Relaxed structures: BaCd2As2

The amount of Al in BaCd2As2 was varied, by putting it in place of one Cd atom in cells of 30, 15 and 10 atoms. In each cell the atoms and the lattice relaxed.

BaCd2As2 (P-3m1), relaxed in PBE+D3 (CP2K):
{"group": "P-3m1", "cell": {"a": 4.556, "c": 7.726}, "sites": [["As", "2d", "1/3", "2/3", 0.7377], ["Ba", "1a", 0, 0, 0], ["Cd", "2d", "1/3", "2/3", 0.3709]]}

Al substituting for Cd in BaCd2As2 (P-3m1), 8.33% Al, spin-polarized, relaxed in PBE (VASP):
{"group": "P31m", "cell": {"a": 7.97, "c": 15.384}, "sites": [["Al", "1a", 0, 0, 0.8108], ["As", "1a", 0, 0, 0.1291], ["As", "1a", 0, 0, 0.6439], ["As", "2b", "1/3", "2/3", 0.132], ["As", "2b", "1/3", "2/3", 0.6305], ["As", "3c", 0, 0.667, 0.37], ["As", "3c", 0, 0.6908, 0.8649], ["Ba", "3c", 0, 0.3325, 0.4996], ["Ba", "3c", 0, 0.34, 0.002], ["Cd", "1a", 0, 0, 0.3151], ["Cd", "2b", "1/3", "2/3", 0.3171], ["Cd", "2b", "1/3", "2/3", 0.816], ["Cd", "3c", 0, 0.6601, 0.6824], ["Cd", "3c", 0, 0.6684, 0.1845]]}

Al substituting for Cd in BaCd2As2 (P-3m1), 16.7% Al, relaxed in PBE (VASP):
{"group": "P31m", "cell": {"a": 7.997, "c": 7.629}, "sites": [["Al", "1a", 0, 0, 0.6224], ["As", "1a", 0, 0, 0.2832], ["As", "2b", "1/3", "2/3", 0.2623], ["As", "3c", 0, 0.3085, 0.7315], ["Ba", "3c", 0, 0.6616, 0.0021], ["Cd", "2b", "1/3", "2/3", 0.6363], ["Cd", "3c", 0, 0.3385, 0.3654]]}

Al substituting for Cd in BaCd2As2 (P-3m1), 25% Al, relaxed in PBE (VASP):
10
Lattice="-2.3056 3.9935 0 -2.3056 -3.9935 0 0 0 15.1296" pbc="T T T"
Ba 0 0 0.048
As -2.306 1.331 2.117
Al -2.306 -1.331 2.798
Cd -2.306 1.331 4.833
As -2.306 -1.331 5.393
Ba 0 0 7.518
As -2.306 1.331 9.5
Cd -2.306 -1.331 10.336
Cd -2.306 1.331 12.366
As -2.306 -1.331 13.174

Al substituting for Cd in BaCd2As2 (P-3m1), 25% Al, relaxed in PBE+D3 (CP2K):
10
Lattice="-2.2891 3.9648 0 -2.2891 -3.9648 0 0 0 15.059" pbc="T T T"
Ba 0 0 0.049
As -2.289 1.322 2.118
Al -2.289 -1.322 2.785
Cd -2.289 1.322 4.822
As -2.289 -1.322 5.359
Ba 0 0 7.481
As -2.289 1.322 9.458
Cd -2.289 -1.322 10.287
Cd -2.289 1.322 12.303
As -2.289 -1.322 13.102
